Relaxed structures: In4Ga3As2Sb5

One point defect at a time was put into In4Ga3As2Sb5: As-on-Ga antisite (next to 6 Sb); Sb-on-Ga antisite (next to 3 As and 3 Sb). The perfect cell has 28 atoms. Its lattice was held, and the atoms relaxed.

In4Ga3As2Sb5 (P1), relaxed in PBEsol:
28
Lattice="0 -8.0229 0 8.8214 -2.0057 -0.0647 5.037 2.0057 9.5275" pbc="T T T"
Ga 8.967 -5.988 0.232
Ga 8.967 -1.977 0.232
Sb 6.13 -6.026 0.283
Sb 6.13 -2.014 0.283
In 3.318 -6.03 1.299
In 3.318 -2.018 1.299
Sb 9.32 -7.985 2.197
Sb 9.32 -3.974 2.197
In 6.388 -8.046 2.621
In 6.388 -4.035 2.621
Sb 3.555 -4.018 3.482
Sb 3.555 -0.007 3.482
Ga 9.58 -6.01 4.335
Ga 9.58 -1.998 4.335
As 6.954 -6.024 4.586
As 6.954 -2.012 4.586
In 4.22 -6.012 5.604
In 4.22 -2.001 5.604
As 10.167 -8.021 6.036
As 10.167 -4.009 6.036
In 7.384 -4.02 6.455
In 7.384 -0.009 6.455
Ga 10.533 -6.015 7.784
Sb 4.579 -4.01 7.83
Ga 10.533 -2.004 7.784
Sb 4.579 0.001 7.83
Sb 7.809 -6.035 8.701
Sb 7.809 -2.024 8.701

In4Ga3As2Sb5 (P1), relaxed in r2SCAN:
28
Lattice="0 -8.1031 0 8.9368 -2.0258 -0.0287 5.1421 2.0258 9.5829" pbc="T T T"
Ga 9.03 -6.052 0.196
Ga 9.03 -2 0.196
Sb 6.178 -6.078 0.374
Sb 6.178 -2.027 0.374
In 3.341 -6.085 1.329
In 3.341 -2.034 1.329
Sb 9.434 -8.056 2.165
Sb 9.434 -4.005 2.165
In 6.524 -8.125 2.724
In 6.524 -4.074 2.724
Sb 3.67 -4.053 3.497
Sb 3.67 -0.002 3.497
Ga 9.739 -6.08 4.374
Ga 9.739 -2.029 4.374
As 7.114 -6.08 4.68
As 7.114 -2.028 4.68
In 4.262 -6.071 5.608
In 4.262 -2.02 5.608
As 10.306 -8.121 6.105
As 10.306 -4.069 6.105
In 7.529 -4.059 6.542
In 7.529 -0.007 6.542
Sb 4.658 -4.054 7.796
Sb 4.658 -0.003 7.796
Ga 10.719 -6.075 7.89
Ga 10.719 -2.023 7.89
Sb 7.946 -6.092 8.793
Sb 7.946 -2.041 8.793

A neutral As-on-Ga antisite (next to 6 Sb) in In4Ga3As2Sb5 (P1), 28-atom cell, relaxed in PBEsol:
28
Lattice="0 -8.0229 0 8.8214 -2.0057 -0.0647 5.037 2.0057 9.5275" pbc="T T T"
As 8.872 -2.01 0.19
Sb 6.131 -6.014 0.337
Ga 0.153 -3.991 0.278
Sb 6.094 -2.001 0.34
In 3.312 -6.025 1.27
In 3.256 -1.997 1.343
Sb 9.315 -8.013 2.14
Sb 9.284 -3.981 2.173
In 6.397 -8.031 2.661
In 6.344 -4.026 2.651
Sb 3.491 -4.038 3.483
Sb 3.57 0.033 3.48
Ga 9.597 -2.008 4.322
Ga 9.578 -6.021 4.394
As 6.972 -6.018 4.594
As 6.971 -2.023 4.585
In 4.222 -2.007 5.52
In 4.231 -6.006 5.613
As 10.174 -8.052 6.039
As 10.176 -4.001 6.043
In 7.407 -4.01 6.483
In 7.382 -0.016 6.466
Ga 10.58 -6.018 7.79
Sb 4.589 -3.944 7.77
Ga 10.558 -2.002 7.814
Sb 4.575 -0.058 7.771
Sb 7.901 -6.051 8.687
Sb 7.852 -1.988 8.714

A neutral Sb-on-Ga antisite (next to 3 As and 3 Sb) in In4Ga3As2Sb5 (P1), 28-atom cell, relaxed in PBEsol:
28
Lattice="0 -8.0229 0 8.8214 -2.0057 -0.0647 5.037 2.0057 9.5275" pbc="T T T"
Ga 0.131 -4.005 0.071
Ga 8.942 -1.989 0.231
Sb 6.146 -6.001 0.325
Sb 6.103 -2.028 0.368
In 3.357 -6.019 1.307
In 3.28 -2.015 1.288
Sb 9.351 -7.897 2.087
Sb 9.267 -4.102 2.076
In 6.494 -8.024 2.621
In 6.368 -4.036 2.687
Sb 3.709 -0.028 3.437
Sb 3.53 -3.992 3.492
Sb 9.624 -2.009 4.224
Ga 9.588 -6.006 4.365
As 6.986 -6.029 4.607
As 6.872 -2.001 4.635
In 4.209 -6.014 5.533
In 4.115 -2.003 5.639
As 10.177 -7.968 6.127
As 10.146 -4.067 6.143
In 7.349 -4.023 6.484
In 7.39 0.002 6.495
Sb 4.552 -4.062 7.778
Ga 10.559 -1.989 7.825
Sb 4.575 0.06 7.764
Ga 10.534 -6.03 7.934
Sb 7.784 -6.016 8.712
Sb 7.843 -2.024 8.7

A neutral Sb-on-Ga antisite (next to 3 As and 3 Sb) in In4Ga3As2Sb5 (P1), 28-atom cell, relaxed in r2SCAN:
28
Lattice="0 -8.1031 0 8.9368 -2.0258 -0.0287 5.1421 2.0258 9.5829" pbc="T T T"
Ga 0.082 -4.041 0.052
Ga 9.029 -2.012 0.179
Sb 6.195 -6.071 0.391
Sb 6.182 -2.038 0.424
In 3.372 -6.078 1.328
In 3.331 -2.035 1.327
Sb 9.457 -8.004 2.092
Sb 9.402 -4.105 2.069
In 6.611 -8.098 2.718
In 6.514 -4.076 2.764
Sb 3.664 -4.044 3.506
Sb 3.814 -0.015 3.454
Sb 9.764 -2.027 4.269
Ga 9.736 -6.078 4.41
As 7.135 -6.081 4.691
As 7.057 -2.021 4.718
In 4.241 -6.076 5.563
In 4.128 -2.025 5.63
As 10.309 -8.056 6.186
As 10.285 -4.113 6.188
In 7.489 -4.065 6.575
In 7.519 0.011 6.576
Sb 4.647 0.027 7.742
Sb 4.644 -4.078 7.765
Ga 10.733 -2.009 7.942
Ga 10.729 -6.09 8.025
Sb 7.929 -6.085 8.798
Sb 7.962 -2.035 8.794
